Computed properties of TiAg2Zn (I4/mmm)

This crystal was built from TiPd2Zn (I4/mmm) by replacing Pd by Ag.

How was it computed?
r2SCAN: meta-GGA DFT (our DFT code), gave the structure
PBEsol: plane-wave DFT (our DFT code), relaxed for itself

Computing times, on virtual CPUs of a shared AMD EPYC server
Method | k-points | One run
r2SCAN (our DFT code) | 14×14×14 | 86 s on 1 CPU
PBEsol (our DFT code) | 14×14×14 | 25 s on 1 CPU
r2SCAN-L (VASP) | 14×14×14 | not given
revTPSS (VASP) | 14×14×14 | not given
HSE06 (our DFT code) | 11×11×11 | 44 s on 8 CPUs
One run is the wall time to compute the 4-atom cell from scratch, at fixed geometry with those k-points, plus any analysis of its bands, orbitals and charges, which differs between methods.

The cell's proportions changed by 34% as it relaxed. To within 0.02 Å, the relaxed crystal has the higher symmetry Fm-3m. In a test of crystals so near a higher symmetry, about one in twenty had stopped over 1 meV per atom short of its minimum. The plasma energy is the unscreened one, from the bands' slopes on the Fermi surface, which was sampled on a fine grid of its own, and not on the k-mesh. It is not the plasmon's energy, which is shifted by transitions between bands. Among metals that have been measured, Drude fits to optical data mostly come within 10% of such values for simple and noble metals. They are up to about 40% lower for transition metals and their compounds, and lower still for strongly correlated ones. The mean over directions is a root mean square. The resistivity is only the part that phonons cause in a perfect, ordered crystal, by the Boltzmann equation with harmonic phonons and no thermal expansion. In tests, half of 74 compounds measured 1.1 to 2 times r2SCAN's value, or 1.2 to 2.1 times PBEsol's, in part from their defects. A quarter measured more, carbides often several times as much, and a few about a third less than was computed. The mean over directions is the inverse of the mean conductivity, and is near a polycrystal's value.

Where are the atoms?
The crystal is tetragonal (I4/mmm). Its primitive cell in POSCAR format:
TiAg2Zn
1.0
-2.2485 2.2485 3.1787
2.2485 -2.2485 3.1787
2.2485 2.2485 -3.1787
Ti Zn Ag
1 1 2
Direct
0 0 0
0.5 0.5 0
0.75 0.25 0.5
0.25 0.75 0.5

What does the calculation predict?
Property | r2SCAN | PBEsol
Formation energy (eV/atom) | 0.016 | −0.038
Volume per atom (Å³) | 16.07 | 15.72
Resistivity from phonons at 300 K (mean over directions), in μΩ cm | 25.3 | 26.3
Drude plasma energy (mean over directions), in eV | 3.91 | 3.88

It has no band gap in r2SCAN, and the states at the Fermi level are mainly Ti d. It has none in HSE06 either.

What is known of its stability?
At 0 K, r2SCAN finds no imaginary vibration in a supercell of 500 atoms, though the machine-learned potential PET-OMAD-S finds a vibration that is very soft or unstable.